Relaxed structures: Ga3Al2AsSb4

Films of Ga3Al2AsSb4 with (100) faces were cut to different thicknesses. Each has the bulk's composition, and bare surfaces. Indices refer to the conventional cell of the ordered crystal (Imm2). On the tetragonal axes of the simpler crystal in which Al and Ga aren't told apart, (100) is of the type {100}. The in-plane lattice was held at the bulk's, and all atoms relaxed.

The (100) surface of Ga3Al2AsSb4 (Imm2), 4.3 Å film, relaxed in PBEsol (VASP):
20
Lattice="4.2844 0 0 0 30.085 0 0 0 15.1403" pbc="T T F"
Sb 0 7.737 5.964
Sb 0 20.01 6.05
Sb 0 25.611 6.149
Sb 0 1.87 6.388
As 0 13.687 6.589
Ga 2.142 8.728 7.15
Al 2.142 26.759 7.179
Al 2.142 20.932 7.308
Ga 2.142 14.676 7.408
Ga 2.142 2.894 7.516
Ga 0 17.936 7.625
Ga 0 29.719 7.733
Al 0 5.889 7.832
Al 0 11.716 7.961
Ga 0 23.771 7.99
As 2.142 28.729 8.551
Sb 2.142 16.913 8.752
Sb 2.142 10.568 8.992
Sb 2.142 4.968 9.09
Sb 2.142 22.779 9.176

The (100) surface of Ga3Al2AsSb4 (Imm2), 8.6 Å film, relaxed in PBEsol (VASP):
40
Lattice="4.2844 0 0 0 30.085 0 0 0 19.4209" pbc="T T F"
Sb 0 19.673 5.982
Sb 0 7.306 6.128
As 0 13.474 6.081
Sb 0 25.883 6.397
Sb 0 1.164 6.522
Ga 2.142 14.598 6.731
Ga 2.142 8.605 6.922
Al 2.142 20.889 6.942
Ga 2.142 2.483 7.288
Al 2.142 27.041 7.428
Al 0 12.291 8.24
Ga 0 18.245 8.235
Sb 2.142 16.681 8.336
Al 0 6.144 8.548
Sb 2.142 10.716 8.479
Ga 0 24.405 8.616
Sb 2.142 22.833 8.734
Ga 0 0.034 8.938
Sb 2.142 4.576 8.87
As 2.142 28.768 9.145
As 0 13.725 10.276
Ga 2.142 15.076 10.483
Sb 0 19.619 10.551
Sb 0 7.79 10.686
Ga 2.142 9.363 10.805
Al 2.142 21.187 10.873
Sb 0 25.758 10.942
Sb 0 1.638 11.085
Ga 2.142 3.202 11.186
Al 2.142 27.333 11.181
Al 0 11.998 11.993
Ga 0 17.525 12.133
Al 0 5.846 12.479
Ga 0 23.648 12.499
Ga 0 29.64 12.69
Sb 2.142 16.207 12.899
Sb 2.142 10.84 13.023
Sb 2.142 22.349 13.293
As 2.142 28.517 13.34
Sb 2.142 4.63 13.439
